Computed properties of FeMn2Pt2Ni4 (Immm)

This crystal was modelled from FePt4Ni4 (I4/mmm) by replacing 50% of the Pt by Mn in an ordered pattern.

Structure relaxed by PBEsol in a DFT program. Relaxed separately: the hybrid HSE06 and the machine-learned potential MACE-MPA-0.

Computing times, on virtual CPUs of a shared AMD EPYC server
Method | k-points | One run
PBEsol | 9×9×9 | 2.3 min on 1 CPU
r2SCAN | 9×9×9 | 2 min on 2 CPUs
HSE06 | 9×9×9 | 3 min on 16 CPUs
MACE-MPA-0 | n/a | under 1 s on 1 CPU
PBEsol+DMFT (w2dynamics) | 10×10×10 | not given
One run is the wall time to compute the 9-atom cell from scratch, at fixed geometry with those k-points, plus any analysis of its bands, orbitals and charges, which differs between methods. DMFT's k-points and times are for primitive cells, which can have fewer atoms, and one run covers its bands and all the iterations of its loop.

The formation energy's elemental references include antiferromagnetic fcc Mn. HSE06 tends to make a metal's bands too wide and its moments too large, so a GGA is often nearer to measurement. The density of states is a broadened average over interpolated bands, and can be 20% or more from the value at the Fermi level itself. Bulk FeMn2Pt2Ni4 was computed with parallel spins. At its relaxed geometry under PBEsol, the lower of two antiparallel starts ends about 40 meV per magnetic atom lower, so the moment, gap and stability given are not the ground state's.

The crystal is orthorhombic (Immm). Its primitive cell in POSCAR format:
FeMn2Pt2Ni4
1.0
-3.9148 3.8508 1.7794
3.9148 -3.8508 1.7794
3.9148 3.8508 -1.7794
Fe Ni Pt Mn
1 4 2 2
Direct
0 0 0
0.3345 0.3399 0.6744
0.6655 0.6601 0.3256
0.3345 0.6601 0.9946
0.6655 0.3399 0.0054
0 0.3265 0.3265
0 0.6735 0.6735
0.3245 0 0.3245
0.6755 0 0.6755

Property | Method and value
Formation energy (eV/atom) | PBEsol gives −0.100, MACE-MPA-0 gives −0.140
Spin moment per atom (μB) | PBEsol gives 1.11, HSE06 gives 1.73
Volume per atom (Å³) | PBEsol gives 11.92, MACE-MPA-0 gives 12.75
Bulk modulus (GPa) | PBEsol gives 182, MACE-MPA-0 gives 172
Density of states within 0.4 eV of E_F (states/eV per atom) | PBEsol gives 1.38, HSE06 gives 0.27

It has no band gap in PBEsol, and the states at the Fermi level are mainly Ni d and Mn d. It has none in HSE06 either. Dynamical mean-field theory (PBEsol+DMFT in w2dynamics; U = 6.6 eV and J = 0.82 eV on Fe d; U = 6 eV and J = 0.76 eV on Mn d; U = 8.5 eV and J = 0.93 eV on Ni d) describes the paramagnet at 600 K. Such results depend on U and J. The paramagnet is a bad metal, in which d electrons of Fe and Mn scatter too strongly to form quasiparticles, so it has no mass enhancement. It has unscreened d moments of up to 3.4 μB.

At 0 K, PBEsol finds no imaginary vibration at the zone centre. Its PBEsol energy of mixing from FePt4Ni4 and FeMn4Ni4 in the I4/mmm structure is −32 meV/atom.